Crystal record: Rh3Al3Si (R-3m)

Rh3Al3Si was built from Co3Al3Si (R-3m) by replacing Co by Rh.

Structure relaxed by r2SCAN in our DFT code. Relaxed separately: the hybrid HSE06 (our DFT code), PBEsol (our DFT code) and the machine-learned potential PET-OMat-S.

Computing times, on virtual CPUs of a shared AMD EPYC server
Method | k-points | One run
r2SCAN (our DFT code) | 10×10×10 | 62 s on 1 CPU
PBEsol (our DFT code) | 10×10×10 | 34 s on 1 CPU
r2SCAN (our DFT code, second run) | 10×10×10 | 34 s on 1 CPU
HSE06 (our DFT code) | 8×8×8 | 34 s on 6 CPUs
PET-OMat-S | n/a | under 1 s on 1 CPU
One run is the wall time to compute the 7-atom cell from scratch, at fixed geometry with those k-points, plus any analysis of its bands, orbitals and charges, which differs between methods.

HSE06 tends to make a metal's bands too wide and its moments too large, so a GGA is often nearer to measurement. The density of states is a broadened average over interpolated bands, and can be 20% or more from the value at the Fermi level itself.

data_Rh3Al3Si
_symmetry_space_group_name_H-M 'R-3m'
_symmetry_Int_Tables_number 166
_cell_length_a 8.239
_cell_length_b 8.239
_cell_length_c 5.156
_cell_angle_alpha 90
_cell_angle_beta 90
_cell_angle_gamma 120
loop_
_atom_site_label
_atom_site_fract_x
_atom_site_fract_y
_atom_site_fract_z
Al1 0 0.5 0
Si1 0 0 0
Rh1 0 0.5 0.5

Property | r2SCAN | HSE06 | PBEsol | PET-OMat-S
Formation energy (eV/atom) | −0.848 | −0.995 | −0.810 | −0.795
Volume per atom (Å³) | 14.43 | 14.31 | 14.35 | 14.78
Bulk modulus (GPa) | 186 | 189 | 184 | 172
Density of states at E_F (states/eV per atom) | 0.51 | 0.45 | 0.53 | n/a
Shear modulus (GPa) | 71 | 55 | 69 | 53
Debye temperature from elasticity (K) | 441 | 390 | 433 | 384
Highest phonon at Γ (cm⁻¹) | n/a | n/a | 387 | 373

It has no band gap in r2SCAN, and the states at the Fermi level are mainly Rh d and Al p. It has none in HSE06 either. r2SCAN-L in the program VASP has no result, as it failed a test of convergence.

At 0 K, PBEsol finds no imaginary vibration at the zone centre.